Relaxed structures: ZrSiC2

Films of ZrSiC2 with (11-20) faces were cut to different thicknesses. Each has the bulk's composition, and bare surfaces. Indices refer to the conventional cell of the ordered crystal (R3m). The in-plane lattice was held at the bulk's, and all atoms relaxed.

The (11-20) surface of ZrSiC2 (R3m), 4.9 Å film, relaxed in PBEsol (GPAW):
12
Lattice="5.9315 -0.0022 0 -1.8185 5.3934 0 0 0 16.2867" pbc="T T F"
Zr -0.933 4.789 6.349
C 4.865 2.666 6.444
C 2.882 0.057 6.704
Si 3.292 1.857 6.864
Zr 0.145 2.091 8.143
C 2.249 2.805 8.143
Si 2.116 4.723 8.143
C 3.952 5.337 8.143
Si 3.292 1.857 9.423
C 2.882 0.057 9.583
C 4.865 2.666 9.843
Zr -0.933 4.789 9.937

The (11-20) surface of ZrSiC2 (R3m), 6.6 Å film, relaxed in PBEsol (GPAW):
16
Lattice="5.9315 -0.0022 0 -1.8185 5.3934 0 0 0 17.9301" pbc="T T F"
Zr -0.933 4.763 6.311
C 4.857 2.646 6.464
C 2.825 0.071 6.823
Si 3.29 1.867 6.971
C 3.948 5.335 8.047
Zr 0.133 2.066 8.139
Si 2.147 4.72 8.133
C 2.242 2.793 8.17
C 3.151 0.096 9.76
Si 3.057 2.023 9.797
Zr -0.776 4.762 9.791
C 4.857 2.638 9.883
Si 2.38 4.564 10.959
C 1.916 2.768 11.107
C 3.947 5.343 11.466
Zr -0.024 2.066 11.619

The (11-20) surface of ZrSiC2 (R3m), 8.2 Å film, relaxed in PBEsol (GPAW):
20
Lattice="5.9315 -0.0022 0 -1.8185 5.3934 0 0 0 19.5734" pbc="T T F"
Zr -0.965 4.753 6.301
C 4.767 2.635 6.405
C 2.783 0.031 6.872
Si 3.244 1.836 6.989
Zr 0.141 2.074 8.018
C 3.945 5.342 8.044
C 2.241 2.789 8.239
Si 2.153 4.727 8.203
C 3.214 0.075 9.787
Si 3.152 2.037 9.787
C 4.969 2.666 9.787
Zr -0.772 4.799 9.787
C 2.241 2.789 11.335
Si 2.153 4.727 11.371
C 3.945 5.342 11.53
Zr 0.141 2.074 11.556
Si 3.244 1.836 12.585
C 2.783 0.031 12.701
C 4.767 2.635 13.169
Zr -0.965 4.753 13.272

The (11-20) surface of ZrSiC2 (R3m), 9.9 Å film, relaxed in PBEsol (GPAW):
24
Lattice="5.9315 -0.0022 0 -1.8185 5.3934 0 0 0 21.2168" pbc="T T F"
Zr -1.011 4.731 6.284
C 4.694 2.625 6.405
C 2.7 0.006 6.983
Si 3.193 1.817 7.041
Zr 0.129 2.064 7.981
C 3.876 5.343 7.986
C 2.222 2.773 8.305
Si 2.132 4.708 8.262
Zr -0.725 4.808 9.655
Si 3.2 2.049 9.847
C 5.022 2.678 9.774
C 3.24 0.092 9.861
C 2.331 2.788 11.356
Si 2.291 4.746 11.369
C 4.113 5.375 11.443
Zr 0.184 2.111 11.562
C 3.131 0.076 12.912
Si 3.042 2.012 12.955
C 4.785 2.646 13.231
Zr -0.781 4.76 13.236
C 1.791 2.702 14.234
Si 2.284 4.514 14.175
C 3.785 5.322 14.812
Zr -0.102 2.035 14.933
